Orthorhombic Y3Ni4Ge4 from first principles

Y3Ni4Ge4 was derived from Y3Cu4Ge4 (Immm) by replacing Cu by Ni.

r2SCAN: meta-GGA DFT (our DFT code), gave the structure
HSE06: hybrid DFT (our DFT code), relaxed for itself
PBEsol: plane-wave DFT (our DFT code), relaxed for itself

Computing times, on virtual CPUs of a shared AMD EPYC server
Method | k-points | One run
r2SCAN (our DFT code) | 8×8×8 | 2.3 min on 1 CPU
PBEsol (our DFT code) | 8×8×8 | 1.8 min on 1 CPU
r2SCAN+rVV10 (our DFT code) | 8×8×8 | 2.7 min on 6 CPUs
MS-PBEl (VASP) | 8×8×8 | not given
HSE06 (our DFT code) | 8×8×8 | 62 s on 16 CPUs
HISS (our DFT code) | 8×8×8 | 63 s on 16 CPUs
One run is the wall time to compute the 11-atom cell from scratch, at fixed geometry with those k-points, plus any analysis of its bands, orbitals and charges, which differs between methods.

The properties listed below are for a state with no moment on Ni. HSE06 tends to make a metal's bands too wide and its moments too large, so a GGA is often nearer to measurement. The density of states is a broadened average over interpolated bands, and can be 20% or more from the value at the Fermi level itself.

Formation energy (eV/atom): r2SCAN gives −0.763, HSE06 gives −0.794, PBEsol gives −0.793
Volume per atom (Å³): r2SCAN gives 16.66, HSE06 gives 16.63, PBEsol gives 16.26
Bulk modulus (GPa): r2SCAN gives 122, PBEsol gives 127
Density of states within 0.4 eV of E_F (states/eV per atom): r2SCAN gives 0.55, HSE06 gives 0.36, PBEsol gives 0.60

It has no band gap in r2SCAN. It has none in HSE06 or HISS either.

At 0 K, PBEsol finds no imaginary vibration at the zone centre.

The crystal is orthorhombic (Immm). Its primitive cell in JSON:
{"lattice_angstrom": [[0.0, -4.0709, 0.0], [0.0, 0.0, 6.685], [-6.733, 2.0354, -3.3425]], "species": ["Ni", "Ni", "Ni", "Ni", "Ge", "Ge", "Ge", "Ge", "Y", "Y", "Y"], "fractional": [[0.6786, 0.9838, 0.3572], [0.3214, 0.0162, 0.6428], [0.6786, 0.3734, 0.3572], [0.3214, 0.6266, 0.6428], [0.5, 0.6932, 0.0], [0.5, 0.3068, 0.0], [0.7823, 0.7823, 0.5645], [0.2177, 0.2177, 0.4355], [0.0, 0.0, 0.0], [0.1293, 0.6293, 0.2587], [0.8707, 0.3707, 0.7413]]}